Crystal record: Au2Ag6Sb (Immm)

The starting structure is a calculated one from the Alexandria database (agm005811428).

How was it computed?
Our DFT code relaxed the cell in r2SCAN, with our DFT code's soft PAW datasets, plane waves to 500 eV, Gaussian smearing of 0.1 eV. A copy was also relaxed with PBEsol (our DFT code), the machine-learned potential PET-MAD-S 1.6 and r2SCAN+rVV10 (our DFT code).

Computing times, on virtual CPUs of a shared AMD EPYC server
Method | k-points | One run
r2SCAN (our DFT code) | 11×11×11 | 2.6 min on 2 CPUs
r2SCAN (VASP) | 11×11×11 | not given
PBEsol (our DFT code) | 11×11×11 | 1.8 min on 2 CPUs
r2SCAN+rVV10 (our DFT code) | 11×11×11 | 74 s on 2 CPUs
HSE06 (our DFT code) | 10×10×10 | 83 s on 16 CPUs
HISS (our DFT code) | 10×10×10 | 92 s on 16 CPUs
PET-MAD-S 1.6 | n/a | under 1 s on 1 CPU
One run is the wall time to compute the 9-atom cell from scratch, at fixed geometry with those k-points, plus any analysis of its bands, orbitals and charges, which differs between methods.

The density of states is a broadened average over interpolated bands, and can be 20% or more from the value at the Fermi level itself.

What does the calculation predict?
Formation energy (eV/atom): r2SCAN gives 0.007, PBEsol gives 0.003, PET-MAD-S 1.6 gives 0.030, r2SCAN+rVV10 gives 0.008
Volume per atom (Å³): r2SCAN gives 18.33, PBEsol gives 17.63, PET-MAD-S 1.6 gives 18.47, r2SCAN+rVV10 gives 17.96
Bulk modulus (GPa): PBEsol gives 117, PET-MAD-S 1.6 gives 92
Density of states at E_F (states/eV per atom): r2SCAN gives 0.24, PBEsol gives 0.25, r2SCAN+rVV10 gives 0.23
Highest phonon at Γ (cm⁻¹): PBEsol gives 160, PET-MAD-S 1.6 gives 148

It has no band gap in r2SCAN. It has none in HSE06 or HISS either.

What is known of its stability?
At 0 K, PBEsol finds no imaginary vibration at the zone centre.

Where are the atoms?
The crystal is orthorhombic (Immm). Its primitive cell in fractional coordinates:
a, b, c = 3.026, 7.751, 7.751 Å; α, β, γ = 73.74°, 78.74°, 101.26°
Ag 0.337 0.337 0.663
Ag 0.663 0.663 0.337
Ag 0.3302 0.6582 0.9978
Ag 0.6698 0.3418 0.0022
Ag 0.6698 0.9978 0.6582
Ag 0.3302 0.0022 0.3418
Sb 0 0 0
Au 0 0.3364 0.3364
Au 0 0.6636 0.6636